Computed properties of PtNi3S6 (R-3)

This crystal was derived from PtNi3O6 (R3) by replacing O by S, then rearranging the Ni and Pt atoms into a pattern of space group R-3.

The geometry is from r2SCAN (our DFT code, 500 eV cutoff) under symmetry constraints. Single-point runs followed with the hybrid HSE06 (our DFT code). Values from PBEsol (our DFT code) and the machine-learned potential PET-OMat-S follow a separate relaxation.

Computing times, on virtual CPUs of a shared AMD EPYC server
Method | k-points | One run
r2SCAN (our DFT code) | 7×7×7 | 2.2 min on 2 CPUs
r2SCAN (VASP) | 7×7×7 | not given
PBEsol (our DFT code) | 7×7×7 | 2 min on 2 CPUs
r2SCAN+rVV10 (our DFT code) | 7×7×7 | 2.7 min on 2 CPUs
HSE06 (our DFT code) | 7×7×7 | 2.4 min on 16 CPUs
HSE03 (our DFT code) | 7×7×7 | 7.6 min on 16 CPUs
PET-OMat-S | n/a | under 1 s on 1 CPU
PBEsol+DMFT (w2dynamics) | 8×8×8 | not given
One run is the wall time to compute the 20-atom cell from scratch, at fixed geometry with those k-points, plus any analysis of its bands, orbitals and charges, which differs between methods. DMFT's k-points and times are for primitive cells, which can have fewer atoms, and one run covers its bands and all the iterations of its loop.

The properties listed below are for a state with no moment on Ni. The formation energy's elemental references include the S8 molecule. HSE06 tends to make a metal's bands too wide and its moments too large, so a GGA is often nearer to measurement. The density of states is a broadened average over interpolated bands, and can be 20% or more from the value at the Fermi level itself. The k-mesh alone can make changes of about 3% in the density of states, so its trend here is hardly resolved.

Formation energy (eV/atom): r2SCAN gives −0.381, PBEsol gives −0.386, PET-OMat-S gives −0.276
Volume per atom (Å³): r2SCAN gives 15.50, PBEsol gives 15.03, PET-OMat-S gives 15.66
Bulk modulus (GPa): PET-OMat-S gives 117
Density of states within 0.4 eV of E_F (states/eV per atom): r2SCAN gives 0.54, HSE06 gives 0.42, PBEsol gives 0.55

It has no band gap in r2SCAN, and the states at the Fermi level are mainly Ni d and S p. It has none in HSE06 or HSE03 either. Dynamical mean-field theory (PBEsol+DMFT in w2dynamics; U = 8.5 eV and J = 0.93 eV on Ni d; a static U of 3 eV on S p) describes the paramagnet at 600 K. Such results depend on U and J, and some true Mott insulators stay metals. The paramagnet is a Fermi liquid. It has a mass enhancement of 1.3 and no large unscreened d moment.

At 0 K, PET-OMat-S finds no imaginary vibration in a supercell of 80 atoms.

data_PtNi3S6
_symmetry_space_group_name_H-M 'R-3'
_symmetry_Int_Tables_number 148
_cell_length_a 5.87
_cell_length_b 5.87
_cell_length_c 31.157
_cell_angle_alpha 90
_cell_angle_beta 90
_cell_angle_gamma 120
loop_
_atom_site_label
_atom_site_fract_x
_atom_site_fract_y
_atom_site_fract_z
S1 0.0396 0.3585 0.2919
S2 0.0084 0.3136 0.1267
Ni1 0 0 0.1744
Ni2 0 0 0.3272
Ni3 0 0 0.4232
Pt1 0 0 0.0763